Relaxed structures: Pb2Sn2Se3Te

In Pb2Sn2Se3Te, every Pb atom was replaced by Mg, Ge, Cd or Hg. Each began in the structure of Pb2Sn2Se3Te, and the atoms and the lattice relaxed within its symmetry.

Mg2Sn2Se3Te (Amm2), unstable to distortion according to a learned potential, relaxed in rVV10:
{"group": "Amm2", "cell": {"a": 8.578, "b": 4.175, "c": 12.431}, "sites": [["Mg", "2a", 0, 0, 0.1445], ["Mg", "2b", 0.5, 0, 0.1452], ["Se", "2b", 0.5, 0, 0.353], ["Se", "4c", 0.2534, 0, 0.6321], ["Sn", "4c", 0.2641, 0, 0.8602], ["Te", "2a", 0, 0, 0.3726]]}

Ge2Sn2Se3Te (Amm2), unstable to distortion according to a learned potential, relaxed in rVV10:
{"group": "Amm2", "cell": {"a": 8.668, "b": 4.3, "c": 11.886}, "sites": [["Ge", "2a", 0, 0, 0.1369], ["Ge", "2b", 0.5, 0, 0.135], ["Se", "2b", 0.5, 0, 0.3476], ["Se", "4c", 0.2507, 0, 0.6361], ["Sn", "4c", 0.2634, 0, 0.8706], ["Te", "2a", 0, 0, 0.3672]]}

Cd2Sn2Se3Te (Amm2), unstable to distortion according to a learned potential, relaxed in rVV10:
{"group": "Amm2", "cell": {"a": 8.668, "b": 4.181, "c": 12.456}, "sites": [["Cd", "2a", 0, 0, 0.144], ["Cd", "2b", 0.5, 0, 0.1402], ["Se", "2b", 0.5, 0, 0.3651], ["Se", "4c", 0.2568, 0, 0.6289], ["Sn", "4c", 0.2639, 0, 0.8546], ["Te", "2a", 0, 0, 0.3839]]}

Hg2Sn2Se3Te (Amm2), unstable to distortion according to a learned potential, relaxed in rVV10:
{"group": "Amm2", "cell": {"a": 8.448, "b": 4.102, "c": 13.3}, "sites": [["Hg", "2a", 0, 0, 0.142], ["Hg", "2b", 0.5, 0, 0.1153], ["Se", "2b", 0.5, 0, 0.381], ["Se", "4c", 0.2459, 0, 0.6374], ["Sn", "4c", 0.2633, 0, 0.8441], ["Te", "2a", 0, 0, 0.3988]]}

Cd2Sn2Se3Te (Amm2), held on the lattice of Pb2Sn2Se3Te, relaxed in r2SCAN+rVV10:
{"group": "Amm2", "cell": {"a": 8.772, "b": 4.326, "c": 12.072}, "sites": [["Cd", "2a", 0, 0, 0.1418], ["Cd", "2b", 0.5, 0, 0.1397], ["Se", "2b", 0.5, 0, 0.3605], ["Se", "4c", 0.2592, 0, 0.6323], ["Sn", "4c", 0.2666, 0, 0.858], ["Te", "2a", 0, 0, 0.3773]]}

Cd2Sn2Se3Te (Amm2), held on the lattice of Pb2Sn2Se3Te, relaxed in rVV10:
{"group": "Amm2", "cell": {"a": 8.994, "b": 4.391, "c": 12.281}, "sites": [["Cd", "2a", 0, 0, 0.1431], ["Cd", "2b", 0.5, 0, 0.142], ["Se", "2b", 0.5, 0, 0.3635], ["Se", "4c", 0.2619, 0, 0.629], ["Sn", "4c", 0.2665, 0, 0.8572], ["Te", "2a", 0, 0, 0.379]]}
